Relaxed structures: KBiS2

In KBiS2, every Bi atom was replaced by Y or Lu. Each began in the structure of KBiS2, and the atoms and the lattice relaxed within its symmetry.

KBiS2 (R-3m), relaxed in PBE (SIESTA):
{"group": "R-3m", "cell": {"a": 4.174, "c": 22.321}, "sites": [["Bi", "3a", 0, 0, 0], ["K", "3b", 0, 0, 0.5], ["S", "6c", 0, 0, 0.2619]]}

KYS2 (R-3m), held on the lattice of KBiS2, relaxed in PBEsol (VASP):
{"group": "R-3m", "cell": {"a": 4.089, "c": 22.03}, "sites": [["K", "3b", 0, 0, 0.5], ["S", "6c", 0, 0, 0.2673], ["Y", "3a", 0, 0, 0]]}
